Relaxed structures: Mg2Y2LuIn

Biaxial strain was applied to Mg2Y2LuIn in the (0001) plane. Positive strain is tensile. Indices refer to the conventional cell of the ordered crystal (P-3m1). The atoms and the rest of the lattice relaxed, so that the only stress is the imposed one.

Mg2Y2LuIn (P-3m1), relaxed in BLYP (VASP):
{"group": "P-3m1", "cell": {"a": 5.355, "c": 6.576}, "sites": [["In", "1b", 0, 0, 0.5], ["Lu", "1a", 0, 0, 0], ["Mg", "2d", "1/3", "2/3", 0.8476], ["Y", "2d", "1/3", "2/3", 0.327]]}

Mg2Y2LuIn (P-3m1), relaxed in r2SCAN+SOC (our DFT code):
{"group": "P-3m1", "cell": {"a": 5.296, "c": 6.493}, "sites": [["In", "1b", 0, 0, 0.5], ["Lu", "1a", 0, 0, 0], ["Mg", "2d", "1/3", "2/3", 0.8445], ["Y", "2d", "1/3", "2/3", 0.3269]]}

Mg2Y2LuIn (P-3m1), relaxed in OFR2 (VASP):
{"group": "P-3m1", "cell": {"a": 5.247, "c": 6.429}, "sites": [["In", "1b", 0, 0, 0.5], ["Lu", "1a", 0, 0, 0], ["Mg", "2d", "1/3", "2/3", 0.8439], ["Y", "2d", "1/3", "2/3", 0.3277]]}

Mg2Y2LuIn (P-3m1), relaxed in rev-vdW-DF2 (CP2K):
{"group": "P-3m1", "cell": {"a": 5.285, "c": 6.475}, "sites": [["In", "1b", 0, 0, 0.5], ["Lu", "1a", 0, 0, 0], ["Mg", "2d", "1/3", "2/3", 0.84], ["Y", "2d", "1/3", "2/3", 0.3261]]}

Mg2Y2LuIn (P-3m1), -1.5% biaxial strain in the (0001) plane, relaxed in r2SCAN (our DFT code):
{"group": "P-3m1", "cell": {"a": 5.22, "c": 6.519}, "sites": [["In", "1b", 0, 0, 0.5], ["Lu", "1a", 0, 0, 0], ["Mg", "2d", "1/3", "2/3", 0.8447], ["Y", "2d", "1/3", "2/3", 0.3266]]}

Mg2Y2LuIn (P-3m1), -1.5% biaxial strain in the (0001) plane, relaxed in PBEsol (our DFT code):
{"group": "P-3m1", "cell": {"a": 5.159, "c": 6.441}, "sites": [["In", "1b", 0, 0, 0.5], ["Lu", "1a", 0, 0, 0], ["Mg", "2d", "1/3", "2/3", 0.8423], ["Y", "2d", "1/3", "2/3", 0.326]]}

Mg2Y2LuIn (P-3m1), -1.5% biaxial strain in the (0001) plane, relaxed in BLYP (VASP):
{"group": "P-3m1", "cell": {"a": 5.275, "c": 6.615}, "sites": [["In", "1b", 0, 0, 0.5], ["Lu", "1a", 0, 0, 0], ["Mg", "2d", "1/3", "2/3", 0.8484], ["Y", "2d", "1/3", "2/3", 0.3265]]}

Mg2Y2LuIn (P-3m1), -1.5% biaxial strain in the (0001) plane, relaxed in r2SCAN+SOC (our DFT code):
{"group": "P-3m1", "cell": {"a": 5.216, "c": 6.52}, "sites": [["In", "1b", 0, 0, 0.5], ["Lu", "1a", 0, 0, 0], ["Mg", "2d", "1/3", "2/3", 0.845], ["Y", "2d", "1/3", "2/3", 0.3265]]}

Mg2Y2LuIn (P-3m1), -1.5% biaxial strain in the (0001) plane, relaxed in OFR2 (VASP):
{"group": "P-3m1", "cell": {"a": 5.169, "c": 6.462}, "sites": [["In", "1b", 0, 0, 0.5], ["Lu", "1a", 0, 0, 0], ["Mg", "2d", "1/3", "2/3", 0.8444], ["Y", "2d", "1/3", "2/3", 0.3272]]}

Mg2Y2LuIn (P-3m1), -1.5% biaxial strain in the (0001) plane, relaxed in HSE06 (our DFT code):
{"group": "P-3m1", "cell": {"a": 5.227, "c": 6.532}, "sites": [["In", "1b", 0, 0, 0.5], ["Lu", "1a", 0, 0, 0], ["Mg", "2d", "1/3", "2/3", 0.8441], ["Y", "2d", "1/3", "2/3", 0.3263]]}

Mg2Y2LuIn (P-3m1), -1.5% biaxial strain in the (0001) plane, relaxed in rev-vdW-DF2 (CP2K):
{"group": "P-3m1", "cell": {"a": 5.203, "c": 6.512}, "sites": [["In", "1b", 0, 0, 0.5], ["Lu", "1a", 0, 0, 0], ["Mg", "2d", "1/3", "2/3", 0.8432], ["Y", "2d", "1/3", "2/3", 0.327]]}

Mg2Y2LuIn (P-3m1), -0.75% biaxial strain in the (0001) plane, relaxed in r2SCAN (our DFT code):
{"group": "P-3m1", "cell": {"a": 5.259, "c": 6.506}, "sites": [["In", "1b", 0, 0, 0.5], ["Lu", "1a", 0, 0, 0], ["Mg", "2d", "1/3", "2/3", 0.8445], ["Y", "2d", "1/3", "2/3", 0.3269]]}

Mg2Y2LuIn (P-3m1), -0.75% biaxial strain in the (0001) plane, relaxed in PBEsol (our DFT code):
{"group": "P-3m1", "cell": {"a": 5.198, "c": 6.426}, "sites": [["In", "1b", 0, 0, 0.5], ["Lu", "1a", 0, 0, 0], ["Mg", "2d", "1/3", "2/3", 0.8423], ["Y", "2d", "1/3", "2/3", 0.3263]]}

Mg2Y2LuIn (P-3m1), -0.75% biaxial strain in the (0001) plane, relaxed in BLYP (VASP):
{"group": "P-3m1", "cell": {"a": 5.315, "c": 6.595}, "sites": [["In", "1b", 0, 0, 0.5], ["Lu", "1a", 0, 0, 0], ["Mg", "2d", "1/3", "2/3", 0.848], ["Y", "2d", "1/3", "2/3", 0.3268]]}

Mg2Y2LuIn (P-3m1), -0.75% biaxial strain in the (0001) plane, relaxed in r2SCAN+SOC (our DFT code):
{"group": "P-3m1", "cell": {"a": 5.256, "c": 6.506}, "sites": [["In", "1b", 0, 0, 0.5], ["Lu", "1a", 0, 0, 0], ["Mg", "2d", "1/3", "2/3", 0.8448], ["Y", "2d", "1/3", "2/3", 0.3267]]}

Mg2Y2LuIn (P-3m1), -0.75% biaxial strain in the (0001) plane, relaxed in OFR2 (VASP):
{"group": "P-3m1", "cell": {"a": 5.208, "c": 6.446}, "sites": [["In", "1b", 0, 0, 0.5], ["Lu", "1a", 0, 0, 0], ["Mg", "2d", "1/3", "2/3", 0.8442], ["Y", "2d", "1/3", "2/3", 0.3274]]}

Mg2Y2LuIn (P-3m1), -0.75% biaxial strain in the (0001) plane, relaxed in HSE06 (our DFT code):
{"group": "P-3m1", "cell": {"a": 5.267, "c": 6.52}, "sites": [["In", "1b", 0, 0, 0.5], ["Lu", "1a", 0, 0, 0], ["Mg", "2d", "1/3", "2/3", 0.844], ["Y", "2d", "1/3", "2/3", 0.3264]]}

Mg2Y2LuIn (P-3m1), -0.75% biaxial strain in the (0001) plane, relaxed in rev-vdW-DF2 (CP2K):
{"group": "P-3m1", "cell": {"a": 5.243, "c": 6.477}, "sites": [["In", "1b", 0, 0, 0.5], ["Lu", "1a", 0, 0, 0], ["Mg", "2d", "1/3", "2/3", 0.8309], ["Y", "2d", "1/3", "2/3", 0.3213]]}

Mg2Y2LuIn (P-3m1), +0.75% biaxial strain in the (0001) plane, relaxed in r2SCAN (our DFT code):
{"group": "P-3m1", "cell": {"a": 5.339, "c": 6.482}, "sites": [["In", "1b", 0, 0, 0.5], ["Lu", "1a", 0, 0, 0], ["Mg", "2d", "1/3", "2/3", 0.8441], ["Y", "2d", "1/3", "2/3", 0.3273]]}

Mg2Y2LuIn (P-3m1), +0.75% biaxial strain in the (0001) plane, relaxed in PBEsol (our DFT code):
{"group": "P-3m1", "cell": {"a": 5.277, "c": 6.399}, "sites": [["In", "1b", 0, 0, 0.5], ["Lu", "1a", 0, 0, 0], ["Mg", "2d", "1/3", "2/3", 0.8421], ["Y", "2d", "1/3", "2/3", 0.3269]]}

Mg2Y2LuIn (P-3m1), +0.75% biaxial strain in the (0001) plane, relaxed in BLYP (VASP):
{"group": "P-3m1", "cell": {"a": 5.395, "c": 6.559}, "sites": [["In", "1b", 0, 0, 0.5], ["Lu", "1a", 0, 0, 0], ["Mg", "2d", "1/3", "2/3", 0.8473], ["Y", "2d", "1/3", "2/3", 0.3272]]}

Mg2Y2LuIn (P-3m1), +0.75% biaxial strain in the (0001) plane, relaxed in r2SCAN+SOC (our DFT code):
{"group": "P-3m1", "cell": {"a": 5.335, "c": 6.481}, "sites": [["In", "1b", 0, 0, 0.5], ["Lu", "1a", 0, 0, 0], ["Mg", "2d", "1/3", "2/3", 0.8443], ["Y", "2d", "1/3", "2/3", 0.3271]]}

Mg2Y2LuIn (P-3m1), +0.75% biaxial strain in the (0001) plane, relaxed in OFR2 (VASP):
{"group": "P-3m1", "cell": {"a": 5.287, "c": 6.417}, "sites": [["In", "1b", 0, 0, 0.5], ["Lu", "1a", 0, 0, 0], ["Mg", "2d", "1/3", "2/3", 0.8437], ["Y", "2d", "1/3", "2/3", 0.3279]]}

Mg2Y2LuIn (P-3m1), +0.75% biaxial strain in the (0001) plane, relaxed in HSE06 (our DFT code):
{"group": "P-3m1", "cell": {"a": 5.347, "c": 6.497}, "sites": [["In", "1b", 0, 0, 0.5], ["Lu", "1a", 0, 0, 0], ["Mg", "2d", "1/3", "2/3", 0.8437], ["Y", "2d", "1/3", "2/3", 0.3267]]}

Mg2Y2LuIn (P-3m1), +0.75% biaxial strain in the (0001) plane, relaxed in rev-vdW-DF2 (CP2K):
{"group": "P-3m1", "cell": {"a": 5.322, "c": 6.464}, "sites": [["In", "1b", 0, 0, 0.5], ["Lu", "1a", 0, 0, 0], ["Mg", "2d", "1/3", "2/3", 0.8413], ["Y", "2d", "1/3", "2/3", 0.327]]}

Mg2Y2LuIn (P-3m1), +1.5% biaxial strain in the (0001) plane, relaxed in r2SCAN (our DFT code):
{"group": "P-3m1", "cell": {"a": 5.379, "c": 6.472}, "sites": [["In", "1b", 0, 0, 0.5], ["Lu", "1a", 0, 0, 0], ["Mg", "2d", "1/3", "2/3", 0.8439], ["Y", "2d", "1/3", "2/3", 0.3274]]}

Mg2Y2LuIn (P-3m1), +1.5% biaxial strain in the (0001) plane, relaxed in PBEsol (our DFT code):
{"group": "P-3m1", "cell": {"a": 5.316, "c": 6.386}, "sites": [["In", "1b", 0, 0, 0.5], ["Lu", "1a", 0, 0, 0], ["Mg", "2d", "1/3", "2/3", 0.842], ["Y", "2d", "1/3", "2/3", 0.3272]]}

Mg2Y2LuIn (P-3m1), +1.5% biaxial strain in the (0001) plane, relaxed in BLYP (VASP):
{"group": "P-3m1", "cell": {"a": 5.435, "c": 6.543}, "sites": [["In", "1b", 0, 0, 0.5], ["Lu", "1a", 0, 0, 0], ["Mg", "2d", "1/3", "2/3", 0.8469], ["Y", "2d", "1/3", "2/3", 0.3275]]}

Mg2Y2LuIn (P-3m1), +1.5% biaxial strain in the (0001) plane, relaxed in r2SCAN+SOC (our DFT code):
{"group": "P-3m1", "cell": {"a": 5.375, "c": 6.47}, "sites": [["In", "1b", 0, 0, 0.5], ["Lu", "1a", 0, 0, 0], ["Mg", "2d", "1/3", "2/3", 0.844], ["Y", "2d", "1/3", "2/3", 0.3272]]}

Mg2Y2LuIn (P-3m1), +1.5% biaxial strain in the (0001) plane, relaxed in OFR2 (VASP):
{"group": "P-3m1", "cell": {"a": 5.326, "c": 6.405}, "sites": [["In", "1b", 0, 0, 0.5], ["Lu", "1a", 0, 0, 0], ["Mg", "2d", "1/3", "2/3", 0.8435], ["Y", "2d", "1/3", "2/3", 0.3281]]}

Mg2Y2LuIn (P-3m1), +1.5% biaxial strain in the (0001) plane, relaxed in HSE06 (our DFT code):
{"group": "P-3m1", "cell": {"a": 5.386, "c": 6.487}, "sites": [["In", "1b", 0, 0, 0.5], ["Lu", "1a", 0, 0, 0], ["Mg", "2d", "1/3", "2/3", 0.8435], ["Y", "2d", "1/3", "2/3", 0.3269]]}

Mg2Y2LuIn (P-3m1), +1.5% biaxial strain in the (0001) plane, relaxed in rev-vdW-DF2 (CP2K):
{"group": "P-3m1", "cell": {"a": 5.362, "c": 6.453}, "sites": [["In", "1b", 0, 0, 0.5], ["Lu", "1a", 0, 0, 0], ["Mg", "2d", "1/3", "2/3", 0.8418], ["Y", "2d", "1/3", "2/3", 0.3276]]}

Mg2Y2LuIn (P-3m1), +1.5% biaxial strain in the (0001) plane, other dimensions held, relaxed in r2SCAN (our DFT code):
{"group": "P-3m1", "cell": {"a": 5.379, "c": 6.494}, "sites": [["In", "1b", 0, 0, 0.5], ["Lu", "1a", 0, 0, 0], ["Mg", "2d", "1/3", "2/3", 0.8443], ["Y", "2d", "1/3", "2/3", 0.3277]]}

Mg2Y2LuIn (P-3m1), +1.5% biaxial strain in the (0001) plane, other dimensions held, relaxed in PBEsol (our DFT code):
{"group": "P-3m1", "cell": {"a": 5.316, "c": 6.412}, "sites": [["In", "1b", 0, 0, 0.5], ["Lu", "1a", 0, 0, 0], ["Mg", "2d", "1/3", "2/3", 0.8424], ["Y", "2d", "1/3", "2/3", 0.3274]]}

Mg2Y2LuIn (P-3m1), +1.5% biaxial strain in the (0001) plane, other dimensions held, relaxed in BLYP (VASP):
{"group": "P-3m1", "cell": {"a": 5.435, "c": 6.576}, "sites": [["In", "1b", 0, 0, 0.5], ["Lu", "1a", 0, 0, 0], ["Mg", "2d", "1/3", "2/3", 0.8476], ["Y", "2d", "1/3", "2/3", 0.3277]]}

Mg2Y2LuIn (P-3m1), +1.5% biaxial strain in the (0001) plane, other dimensions held, relaxed in r2SCAN+SOC (our DFT code):
{"group": "P-3m1", "cell": {"a": 5.375, "c": 6.493}, "sites": [["In", "1b", 0, 0, 0.5], ["Lu", "1a", 0, 0, 0], ["Mg", "2d", "1/3", "2/3", 0.8445], ["Y", "2d", "1/3", "2/3", 0.3275]]}

Mg2Y2LuIn (P-3m1), +1.5% biaxial strain in the (0001) plane, other dimensions held, relaxed in OFR2 (VASP):
{"group": "P-3m1", "cell": {"a": 5.326, "c": 6.429}, "sites": [["In", "1b", 0, 0, 0.5], ["Lu", "1a", 0, 0, 0], ["Mg", "2d", "1/3", "2/3", 0.8438], ["Y", "2d", "1/3", "2/3", 0.3282]]}

Mg2Y2LuIn (P-3m1), +1.5% biaxial strain in the (0001) plane, other dimensions held, relaxed in HSE06 (our DFT code):
{"group": "P-3m1", "cell": {"a": 5.386, "c": 6.508}, "sites": [["In", "1b", 0, 0, 0.5], ["Lu", "1a", 0, 0, 0], ["Mg", "2d", "1/3", "2/3", 0.8439], ["Y", "2d", "1/3", "2/3", 0.3271]]}

Mg2Y2LuIn (P-3m1), +1.5% biaxial strain in the (0001) plane, other dimensions held, relaxed in rev-vdW-DF2 (CP2K):
{"group": "P-3m1", "cell": {"a": 5.362, "c": 6.493}, "sites": [["In", "1b", 0, 0, 0.5], ["Lu", "1a", 0, 0, 0], ["Mg", "2d", "1/3", "2/3", 0.8505], ["Y", "2d", "1/3", "2/3", 0.3321]]}
